Relaxed structures: Ga2Al2P3As

In Ga2Al2P3As, a fraction x of the Ga atoms was replaced by In. Every composition used one cell of 8 atoms with 2 of these sites, and the atoms and the lattice relaxed.

Ga2Al2P3As (Cm), relaxed in PW91 (SIESTA):
{"group": "Cm", "cell": {"a": 13.119, "b": 3.956, "c": 6.852, "beta": 100.03}, "sites": [["Al", "2a", 0.0058, 0.5, 0.5016], ["Al", "2a", 0.4989, 0.5, 0], ["As", "2a", 0.3138, 0, 0.4381], ["Ga", "2a", 0.2469, 0.5, 0.2415], ["Ga", "2a", 0.2487, 0, 0.7568], ["P", "2a", 0.0605, 0.5, 0.1843], ["P", "2a", 0.0625, 0, 0.6902], ["P", "2a", 0.3129, 0.5, 0.9374]]}

InGaAl2P3As (Cm), relaxed in PBE (our DFT code):
{"group": "Cm", "cell": {"a": 13.3, "b": 3.998, "c": 6.96, "beta": 100.0}, "sites": [["Al", "2a", 0.0079, 0.5, 0.5063], ["Al", "2a", 0.4967, 0.5, 0.9947], ["As", "2a", 0.3204, 0, 0.4566], ["Ga", "2a", 0.2489, 0, 0.7564], ["In", "2a", 0.2462, 0.5, 0.2408], ["P", "2a", 0.0499, 0.5, 0.1812], ["P", "2a", 0.0657, 0, 0.6915], ["P", "2a", 0.3143, 0.5, 0.9224]]}

InGaAl2P3As (Cm), relaxed in r2SCAN (our DFT code):
{"group": "Cm", "cell": {"a": 13.192, "b": 3.966, "c": 6.907, "beta": 99.99}, "sites": [["Al", "2a", 0.0075, 0.5, 0.5063], ["Al", "2a", 0.4968, 0.5, 0.9946], ["As", "2a", 0.3202, 0, 0.4568], ["Ga", "2a", 0.2491, 0, 0.756], ["In", "2a", 0.2463, 0.5, 0.2412], ["P", "2a", 0.0501, 0.5, 0.1815], ["P", "2a", 0.0661, 0, 0.6915], ["P", "2a", 0.3139, 0.5, 0.9221]]}

InGaAl2P3As (Cm), relaxed in PW91 (SIESTA):
{"group": "Cm", "cell": {"a": 13.374, "b": 4.02, "c": 6.996, "beta": 100.0}, "sites": [["Al", "2a", 0.0078, 0.5, 0.5061], ["Al", "2a", 0.4969, 0.5, 0.9948], ["As", "2a", 0.3205, 0, 0.4562], ["Ga", "2a", 0.2488, 0, 0.7565], ["In", "2a", 0.2462, 0.5, 0.2409], ["P", "2a", 0.05, 0.5, 0.1812], ["P", "2a", 0.0654, 0, 0.6913], ["P", "2a", 0.3145, 0.5, 0.9229]]}

In2Al2P3As (Cm), relaxed in PBE (our DFT code):
{"group": "Cm", "cell": {"a": 13.604, "b": 4.083, "c": 7.072, "beta": 99.99}, "sites": [["Al", "2a", 0.0012, 0, 0.0001], ["Al", "2a", 0.4948, 0, 0.4985], ["As", "2a", 0.1781, 0.5, 0.5589], ["In", "2a", 0.2519, 0.5, 0.2441], ["In", "2a", 0.2541, 0, 0.758], ["P", "2a", 0.1786, 0, 0.06], ["P", "2a", 0.4446, 0.5, 0.3127], ["P", "2a", 0.4468, 0, 0.8177]]}

In2Al2P3As (Cm), relaxed in PW91 (SIESTA):
{"group": "Cm", "cell": {"a": 13.675, "b": 4.104, "c": 7.107, "beta": 99.99}, "sites": [["Al", "2a", 0.001, 0, 0], ["Al", "2a", 0.4947, 0, 0.4985], ["As", "2a", 0.1781, 0.5, 0.559], ["In", "2a", 0.2519, 0.5, 0.2442], ["In", "2a", 0.2541, 0, 0.7579], ["P", "2a", 0.1786, 0, 0.06], ["P", "2a", 0.4447, 0.5, 0.3127], ["P", "2a", 0.4468, 0, 0.8177]]}
